Tetragonal MgScPt from first principles

MgScPt was derived from MgScNi (I4mm) by replacing Ni by Pt.

The DFT code relaxed the cell in r2SCAN, with the DFT code's soft PAW datasets, plane waves to 500 eV, Gaussian smearing of 0.1 eV. A copy was also relaxed with the hybrid HSE06.

Computing times, on virtual CPUs of a shared AMD EPYC server
Method | k-points | One run
r2SCAN | 11×11×11 | 24 s on 1 CPU
r2SCAN+rVV10 | 11×11×11 | 21 s on 1 CPU
HSE06 | 9×9×9 | 29 s on 4 CPUs
One run is the wall time to compute the 3-atom cell from scratch, at fixed geometry with those k-points, plus any analysis of its bands, orbitals and charges, which differs between methods.

The cell's proportions changed by 26% as it relaxed. The plasma energy is the unscreened one, from the bands' slopes on the Fermi surface, which was sampled on a fine grid of its own, and not on the k-mesh. It is not the plasmon's energy, which is shifted by transitions between bands. Among metals that have been measured, Drude fits to optical data mostly come within 10% of such values for simple and noble metals. They are up to about 40% lower for transition metals and their compounds, and lower still for strongly correlated ones. The mean over directions is a root mean square, and can be far from the value in any one direction: here the values in the basal plane and along c differ by a factor of up to 1.8. Spin-orbit coupling can matter with Pt: in tests on metals with 5d elements, it lowered the plasma energy by 5% typically and 17% at most. The product ρλ of resistivity and mean free path follows from the Fermi surface alone, which was sampled on a fine grid of its own, and not on the k-mesh. It assumes one mean free path λ for all electrons, and gives neither ρ nor λ by itself. The smaller it is, the less resistivity a thin film's or wire's surfaces add. As a guide to real films it is rough: among metals that have been measured, fits to resistivity against thickness match it for some, and are larger for most, at times tenfold. The mean over directions is a harmonic one, and can be far from the value in any one direction: here the values in the basal plane and along c differ by a factor of up to 2.7. Spin-orbit coupling can matter with Pt: in tests on W and Pt, it raised ρλ by 10 to 25%. HSE06 tends to make a metal's bands too wide and its moments too large, so a GGA is often nearer to measurement.

The crystal is tetragonal (I4mm). Its primitive cell in JSON:
{"lattice_angstrom": [[0.0, -3.4404, 0.0], [-3.4404, 0.0, 0.0], [1.7202, -1.7202, -4.7264]], "species": ["Mg", "Sc", "Pt"], "fractional": [[0.2897, 0.7103, 0.4206], [0.9911, 0.0089, 0.0179], [0.6297, 0.3703, 0.7405]]}

Method | Formation energy (eV/atom) | Volume per atom (Å³) | Drude plasma energy (mean over directions), in eV | Resistivity times mean free path, ρλ (mean over directions), in 10⁻¹⁶ Ω m²
r2SCAN | −0.841 | 18.65 | 3.89 | 20.3
HSE06 | −0.898 | 18.65 | n/a | n/a

It has no band gap in r2SCAN. It has none in HSE06 either.

At 0 K, r2SCAN finds no imaginary vibration at the zone centre, though PBEsol in a DFT program finds an imaginary vibration in a supercell of 192 atoms, which may only come from too few k-points.